Relaxed structures: In3GaSe4

In In3GaSe4, every Se atom was replaced by S or Te. Each began in the structure of In3GaSe4, and the atoms and the lattice relaxed within its symmetry.

In3GaS4 (R3m), relaxed in rVV10:
{"group": "R3m", "cell": {"a": 3.871, "c": 48.077}, "sites": [["Ga", "3a", 0, 0, 0.4987], ["In", "3a", 0, 0, 0.0579], ["In", "3a", 0, 0, 0.5542], ["In", "3a", 0, 0, 0.999], ["S", "3a", 0, 0, 0.3069], ["S", "3a", 0, 0, 0.4167], ["S", "3a", 0, 0, 0.8114], ["S", "3a", 0, 0, 0.9129]]}

In3GaS4 (R3m), relaxed in HSE06+D3(BJ):
{"group": "R3m", "cell": {"a": 3.763, "c": 47.203}, "sites": [["Ga", "3a", 0, 0, 0.4988], ["In", "3a", 0, 0, 0.0577], ["In", "3a", 0, 0, 0.5541], ["In", "3a", 0, 0, 0.9991], ["S", "3a", 0, 0, 0.307], ["S", "3a", 0, 0, 0.4166], ["S", "3a", 0, 0, 0.8116], ["S", "3a", 0, 0, 0.9129]]}

In3GaTe4 (R3m), relaxed in rVV10:
{"group": "R3m", "cell": {"a": 4.352, "c": 52.215}, "sites": [["Ga", "3a", 0, 0, 0.4989], ["In", "3a", 0, 0, 0.4478], ["In", "3a", 0, 0, 0.9444], ["In", "3a", 0, 0, 0.9986], ["Te", "3a", 0, 0, 0.0873], ["Te", "3a", 0, 0, 0.1887], ["Te", "3a", 0, 0, 0.5839], ["Te", "3a", 0, 0, 0.6927]]}

In3GaTe4 (R3m), relaxed in HSE06+D3(BJ):
{"group": "R3m", "cell": {"a": 4.197, "c": 50.955}, "sites": [["Ga", "3a", 0, 0, 0.4988], ["In", "3a", 0, 0, 0.4479], ["In", "3a", 0, 0, 0.9447], ["In", "3a", 0, 0, 0.9986], ["Te", "3a", 0, 0, 0.087], ["Te", "3a", 0, 0, 0.1888], ["Te", "3a", 0, 0, 0.5837], ["Te", "3a", 0, 0, 0.693]]}

In3GaS4 (R3m), held on the lattice of In3GaSe4, relaxed in r2SCAN+D3(BJ):
{"group": "R3m", "cell": {"a": 3.951, "c": 50.158}, "sites": [["Ga", "3a", 0, 0, 0.4991], ["In", "3a", 0, 0, 0.0002], ["In", "3a", 0, 0, 0.4465], ["In", "3a", 0, 0, 0.9442], ["S", "3a", 0, 0, 0.0908], ["S", "3a", 0, 0, 0.1839], ["S", "3a", 0, 0, 0.5883], ["S", "3a", 0, 0, 0.6894]]}

In3GaS4 (R3m), held on the lattice of In3GaSe4, relaxed in rVV10:
{"group": "R3m", "cell": {"a": 4.049, "c": 49.655}, "sites": [["Ga", "3a", 0, 0, 0.5], ["In", "3a", 0, 0, 0.0567], ["In", "3a", 0, 0, 0.5545], ["In", "3a", 0, 0, 0.9989], ["S", "3a", 0, 0, 0.3093], ["S", "3a", 0, 0, 0.413], ["S", "3a", 0, 0, 0.8147], ["S", "3a", 0, 0, 0.9106]]}

In3GaS4 (R3m), held on the lattice of In3GaSe4, relaxed in HSE06+D3(BJ):
{"group": "R3m", "cell": {"a": 3.914, "c": 48.746}, "sites": [["Ga", "3a", 0, 0, 0.4999], ["In", "3a", 0, 0, 0.0567], ["In", "3a", 0, 0, 0.5539], ["In", "3a", 0, 0, 0.9994], ["S", "3a", 0, 0, 0.3096], ["S", "3a", 0, 0, 0.4133], ["S", "3a", 0, 0, 0.8144], ["S", "3a", 0, 0, 0.9104]]}
